Crystal record: Ca2GeTe3 (P-3m1)

Ca2GeTe3 was modelled from Ca2PbTe3 (P-3m1) by replacing Pb by Ge.

Method
We optimised the atoms and lattice with plane-wave r2SCAN in VASP, keeping the symmetry. For comparison we relaxed it with PBEsol (GPAW).

Computing times, on virtual CPUs of a shared AMD EPYC server
Method | k-points | One run
r2SCAN (VASP) | 6×6×2 | not given
PBEsol (GPAW) | 6×6×2 | 25 s on 2 CPUs
TASK (GPAW) | 6×6×2 | 2.8 min on 2 CPUs
mTASK (VASP) | 6×6×2 | not given
DD-r2SCANH (VASP) | 4×4×1 | not given
HSE06 (VASP) | 4×4×1 | not given
One run is the wall time to compute the 6-atom cell from scratch, at fixed geometry with those k-points, plus any analysis of its bands, orbitals and charges, which differs between methods. One run of DD-r2SCANH (VASP) leaves out the run for its permittivity.

Spin-orbit coupling is left out of the properties listed below, though the crystal holds Te. For the thermal conductivity, force constants were fitted to randomly displaced supercells, with k-meshes of their own, for the phonons' Boltzmann equation with three-phonon, four-phonon and isotope scattering. The crystal is perfect, ordered and at its 0 K volume, and conduction and scattering by electrons are left out. With PBEsol, half of about 90 measured crystals came within a fifth and nine in ten within a factor of 1.7, not counting the softest and most anharmonic, for which no value is given. Heat that tunnels between modes is added, by Wigner's formula. Where vibrations are sensitive to thermal motion, as here, PBEsol has typically come out a sixth too low.

Properties
Property | Method and value
Band gap (eV) | r2SCAN gives 1.87, PBEsol gives 1.53
Formation energy (eV/atom) | r2SCAN gives −1.229, PBEsol gives −1.081
Volume per atom (Å³) | r2SCAN gives 30.88, PBEsol gives 29.54
Mean lattice thermal conductivity at 300 K (W/(m K)) | PBEsol gives 2.82

In r2SCAN the gap is direct; the valence edge is mainly Te p and Ge s; the conduction edge is mainly Ge p and Te s. mTASK in the program VASP disagrees on the band gap, giving 2.43 eV. TASK in the program GPAW disagrees on the band gap, giving 2.36 eV.

Stability
At 0 K, r2SCAN finds a vibration that is very soft or unstable, though PBEsol finds no imaginary vibration at the zone centre.

Structure
{"space_group": "P-3m1 (No. 164)", "abc_angstrom": [4.427, 4.427, 10.918], "angles": [90, 90, 120], "sites": [["Ca", "2d", 0.3333, 0.6667, 0.3287], ["Te", "1b", 0, 0, 0.5], ["Te", "2d", 0.6667, 0.3333, 0.1534], ["Ge", "1a", 0, 0, 0]]}